Relaxed structures: Cu2HgSnS3Se

In Cu2HgSnS3Se, one Se atom in 4 was replaced by Cl or I. All runs used one cell of 32 atoms, in which the atoms and the lattice relaxed.

Cu2HgSnS3Se (Cm), relaxed in N12 (VASP):
{"group": "Cm", "cell": {"a": 7.964, "b": 7.967, "c": 6.776, "beta": 125.67}, "sites": [["Cu", "4b", 0.0002, 0.2351, 0], ["Hg", "2a", 0.4932, 0, 0.4829], ["S", "2a", 0.3896, 0.5, 0.7626], ["S", "4b", 0.3523, 0.2615, 0.2071], ["Se", "2a", 0.378, 0, 0.7762], ["Sn", "2a", 0.4862, 0.5, 0.4828]]}

Cu2HgSnS3Se (Cm), relaxed in HSE06 (our DFT code):
{"group": "Cm", "cell": {"a": 8.037, "b": 8.009, "c": 6.841, "beta": 125.62}, "sites": [["Cu", "4b", 0.5, 0.2647, 0.0004], ["Hg", "2a", 0.0075, 0.5, 0.5183], ["S", "2a", 0.1142, 0, 0.244], ["S", "4b", 0.1444, 0.2381, 0.7867], ["Se", "2a", 0.1251, 0.5, 0.2296], ["Sn", "2a", 0.0125, 0, 0.5153]]}

Cl substituting for Se in Cu2HgSnS3Se (Cm), 1 in 4, relaxed in r2SCAN (our DFT code):
32
Lattice="0 7.9821 0 -7.8924 -3.9911 5.527 8.0632 -3.9911 5.6588" pbc="T T T"
Hg 2.33 0 2.533
Hg -1.976 3.991 2.603
Sn -1.841 0 2.655
Sn 1.937 3.991 2.735
S -3.785 0 4.306
S 4.114 0 4.293
Se -4.03 3.991 4.31
S 0.04 3.991 4.279
Se 3.93 3.991 4.336
Cl 0.247 0 4.557
Cu 7.99 -2.091 5.626
Cu -3.945 -1.882 5.564
Cu 4.025 -1.881 5.587
Cu -3.945 1.882 5.564
Cu 4.025 1.881 5.587
Cu 7.99 2.091 5.626
Cu 0.096 -2.232 5.721
Cu 0.096 2.232 5.721
S -1.951 -2.077 6.731
S 5.989 -2.033 6.715
S -5.989 -1.904 6.685
S -5.989 1.904 6.685
S 5.989 2.033 6.715
S -1.951 2.077 6.731
S 2.078 -1.942 6.806
S 2.078 1.942 6.806
Sn -1.844 -3.991 8.272
Hg -1.824 0 8.269
Sn 2.072 0 8.32
Hg 2.336 -3.991 8.374
Se 0.126 -3.991 9.884
S 0.173 0 9.874

Cl substituting for Se in Cu2HgSnS3Se (Cm), 1 in 4, relaxed in PBEsol (our DFT code):
32
Lattice="0 7.9177 0 -7.8462 -3.9589 5.5093 7.9833 -3.9589 5.5939" pbc="T T T"
Hg 2.321 0 2.518
Hg -1.954 3.959 2.627
Sn -1.903 0 2.651
Sn 1.926 3.959 2.716
S -3.83 0 4.301
S 4.066 0 4.282
Se -3.985 3.959 4.316
S 0.027 3.959 4.276
Se 3.924 3.959 4.326
Cl 0.176 0 4.458
Cu -3.934 -1.87 5.541
Cu 3.993 -1.87 5.548
Cu -3.934 1.87 5.541
Cu 3.993 1.87 5.548
Cu 7.927 -2.079 5.564
Cu 7.927 2.079 5.564
Cu 0.068 -2.189 5.664
Cu 0.068 2.189 5.664
S 5.953 -1.993 6.65
S -5.948 -1.907 6.637
S -5.948 1.907 6.637
S 5.953 1.993 6.65
S -1.952 -2.036 6.663
S 2.044 -1.932 6.709
S 2.044 1.932 6.709
S -1.952 2.036 6.663
Sn -1.855 -3.959 8.214
Hg -1.836 0 8.213
Hg 2.24 -3.959 8.265
Sn 2.033 0 8.253
Se 0.115 -3.959 9.843
S 0.132 0 9.82

Cl substituting for Se in Cu2HgSnS3Se (Cm), 1 in 4, relaxed in N12 (VASP):
32
Lattice="0 7.9736 0 -7.9157 -3.9868 5.5212 8.0293 -3.9868 5.5705" pbc="T T T"
Hg 2.31 0 2.49
Sn -1.966 0 2.648
Hg -2.011 3.987 2.62
Sn 1.936 3.987 2.714
S 4.102 0 4.228
S 0.042 3.987 4.231
S -3.873 0 4.274
Se -4.045 3.987 4.304
Se 3.921 3.987 4.304
Cl 0.135 0 4.366
Cu 7.983 -2.104 5.542
Cu -3.958 -1.875 5.536
Cu 4.028 -1.874 5.542
Cu -3.958 1.875 5.536
Cu 4.028 1.874 5.542
Cu 7.983 2.104 5.542
Cu 0.072 -2.262 5.692
Cu 0.072 2.261 5.692
S -1.963 -2.081 6.692
S 6.002 -2.026 6.651
S -5.988 -1.89 6.672
S 2.057 -1.912 6.72
S -5.988 1.89 6.672
S 2.057 1.912 6.72
S 6.002 2.026 6.651
S -1.963 2.081 6.692
Sn -1.903 -3.987 8.214
Hg -1.899 0 8.22
Sn 2.028 0 8.238
Hg 2.184 -3.987 8.262
Se 0.055 -3.987 9.822
S 0.139 0 9.771

Cl substituting for Se in Cu2HgSnS3Se (Cm), 1 in 4, relaxed in HSE06 (our DFT code):
32
Lattice="0 8.0227 0 -7.9963 -4.0114 5.5537 8.124 -4.0114 5.6214" pbc="T T T"
Hg 2.336 0 2.512
Hg -2.03 4.011 2.642
Sn -1.962 0 2.663
Sn 1.961 4.011 2.744
S 4.151 0 4.223
S 0.047 4.011 4.231
S -3.9 0 4.265
Se -4.1 4.011 4.303
Se 3.961 4.011 4.303
Cl 0.171 0 4.408
Cu 8.064 -2.107 5.589
Cu -3.998 -1.889 5.575
Cu 4.073 -1.89 5.587
Cu -3.998 1.889 5.575
Cu 4.073 1.89 5.587
Cu 8.064 2.107 5.589
Cu 0.088 -2.239 5.715
Cu 0.088 2.239 5.715
S 6.065 -2.027 6.737
S 6.065 2.027 6.737
S -1.973 -2.094 6.767
S -6.055 -1.896 6.752
S 2.091 -1.922 6.813
S -6.055 1.896 6.752
S 2.091 1.922 6.813
S -1.973 2.094 6.767
Sn -1.915 -4.011 8.275
Hg 2.235 -4.011 8.339
Hg -1.905 0 8.278
Sn 2.061 0 8.308
S 0.151 0 9.811
Se 0.06 -4.011 9.851

I substituting for Se in Cu2HgSnS3Se (Cm), 1 in 4, relaxed in r2SCAN (our DFT code):
32
Lattice="0 8.0653 0 -7.9889 -4.0326 5.6115 8.0696 -4.0326 5.6144" pbc="T T T"
Hg 2.365 0 2.406
Sn -2.266 0 2.51
Hg -1.996 4.033 2.682
Sn 1.952 4.033 2.742
I 0.019 0 4.338
S 4.076 0 4.263
S 0.046 4.033 4.314
S -3.954 0 4.412
Se -4.052 4.033 4.378
Se 3.947 4.033 4.355
Cu -3.969 -1.914 5.625
Cu 4.035 -1.887 5.575
Cu -3.969 1.914 5.625
Cu 4.035 1.887 5.575
Cu 0.066 -2.344 5.829
Cu 0.066 2.344 5.829
S 6.046 -1.985 6.662
S -6.025 -1.893 6.74
S -6.025 1.893 6.74
S 6.046 1.985 6.662
S -1.987 -2.114 6.819
S 2.083 -1.951 6.819
S 2.083 1.951 6.819
S -1.987 2.114 6.819
Hg -1.929 0 8.341
Sn 2.035 0 8.347
Sn -1.963 -4.033 8.368
Hg 2.153 -4.033 8.397
S 0.126 0 9.912
Se 0.026 -4.033 9.96
Cu 0.059 -6.164 11.187
Cu 0.059 -1.902 11.187

I substituting for Se in Cu2HgSnS3Se (Cm), 1 in 4, relaxed in PBEsol (our DFT code):
32
Lattice="0 7.9954 0 -7.905 -3.9977 5.5774 7.9838 -3.9977 5.5787" pbc="T T T"
Hg 2.326 0 2.428
Sn -2.267 0 2.485
Hg -1.964 3.998 2.686
Sn 1.94 3.998 2.723
I 0.005 0 4.315
S 4.02 0 4.268
S 0.035 3.998 4.308
S -3.93 0 4.392
Se -3.992 3.998 4.375
Se 3.932 3.998 4.354
Cu 3.996 -1.876 5.543
Cu 3.996 1.876 5.543
Cu -3.929 -1.899 5.591
Cu -3.929 1.899 5.591
Cu 0.058 -2.291 5.767
Cu 0.058 2.291 5.767
S 5.989 -1.948 6.619
S 5.989 1.948 6.619
S -5.954 -1.9 6.682
S -5.954 1.9 6.682
S -1.968 -2.07 6.754
S 2.06 -1.951 6.751
S 2.06 1.951 6.751
S -1.968 2.07 6.754
Sn -1.942 -3.998 8.31
Hg 2.121 -3.998 8.321
Hg -1.902 0 8.281
Sn 2.009 0 8.295
Se 0.045 -3.998 9.925
S 0.101 0 9.875
Cu 0.065 -6.108 11.119
Cu 0.065 -1.887 11.119

I substituting for Se in Cu2HgSnS3Se (Cm), 1 in 4, relaxed in N12 (VASP):
32
Lattice="0 8.0466 0 -7.9631 -4.0233 5.5641 8.0449 -4.0233 5.5688" pbc="T T T"
Hg 2.342 0 2.409
Sn -2.235 0 2.505
Hg -2.007 4.023 2.654
Sn 1.958 4.023 2.711
S 4.082 0 4.227
S 0.059 4.023 4.249
S -3.938 0 4.33
I 0.019 0 4.311
Se -4.044 4.023 4.338
Se 3.935 4.023 4.322
Cu 4.023 -1.883 5.538
Cu 4.023 1.883 5.538
Cu -3.95 -1.9 5.563
Cu -3.95 1.9 5.563
Cu 0.068 -2.348 5.768
Cu 0.068 2.348 5.768
S 6.027 -2.005 6.631
S 6.027 2.005 6.631
S -5.993 -1.887 6.693
S -5.993 1.887 6.693
S -1.975 -2.115 6.762
S 2.072 -1.936 6.769
S 2.072 1.936 6.769
S -1.975 2.115 6.762
Sn -1.956 -4.023 8.289
Hg 2.104 -4.023 8.323
Hg -1.933 0 8.268
Sn 2.026 0 8.276
S 0.131 0 9.816
Se 0.008 -4.023 9.897
Cu 0.064 -6.157 11.103
Cu 0.064 -1.89 11.103
